Crystal record: Sc5Ru (C2/m)

This crystal was built from Sc5Rh (C2/m) by replacing Rh by Ru.

Method
We optimised the atoms and lattice with plane-wave r2SCAN, keeping the symmetry. For comparison we relaxed it with the hybrid HSE06, PBEsol and the machine-learned potential PET-MAD-S 1.6.

Computing times, on virtual CPUs of a shared Intel Xeon server
Method | k-points | One run
r2SCAN | 13×13×6 | 2.9 min on 2 CPUs
PBEsol | 13×13×6 | 2.8 min on 1 CPU
HSE06 | 11×11×5 | 1.9 min on 8 CPUs
PET-MAD-S 1.6 | n/a | under 1 s on 1 CPU
One run is the wall time to compute the 6-atom cell from scratch, at fixed geometry with those k-points, plus any analysis of its bands, orbitals and charges, which differs between methods.

HSE06 tends to make a metal's bands too wide and its moments too large, so a GGA is often nearer to measurement. The density of states is a broadened average over interpolated bands, and can be 20% or more from the value at the Fermi level itself.

Structure
The crystal is monoclinic (C2/m). Its primitive cell in extended XYZ format, in Å:
6
Lattice="5.6075 -1.6572 -0.0305 5.6075 1.6572 -0.0305 -2.8213 0 7.1746" pbc="T T T"
Sc 0 0 0
Sc 3.169 0 1.517
Sc 5.225 0 5.597
Sc 2.303 0 4.518
Sc 6.091 0 2.595
Ru -1.411 0 3.587

Stability
At 0 K, r2SCAN finds no imaginary vibration at the zone centre.

Properties
Property | Method and value
Formation energy (eV/atom) | r2SCAN gives −0.247, HSE06 gives −0.305, PBEsol gives −0.209, PET-MAD-S 1.6 gives −0.259
Volume per atom (Å³) | r2SCAN gives 22.18, HSE06 gives 22.36, PBEsol gives 21.23, PET-MAD-S 1.6 gives 22.14
Bulk modulus (GPa) | PBEsol gives 68, PET-MAD-S 1.6 gives 64
Density of states at E_F (states/eV per atom) | r2SCAN gives 1.12, HSE06 gives 0.74, PBEsol gives 1.24
Shear modulus (GPa) | PBEsol gives 36, PET-MAD-S 1.6 gives 37
Debye temperature from elasticity (K) | PBEsol gives 350, PET-MAD-S 1.6 gives 356
Highest phonon at Γ (cm⁻¹) | r2SCAN gives 269, PBEsol gives 268, PET-MAD-S 1.6 gives 276

It has no band gap in r2SCAN, and the states at the Fermi level are mainly Sc d. It has none in HSE06 either.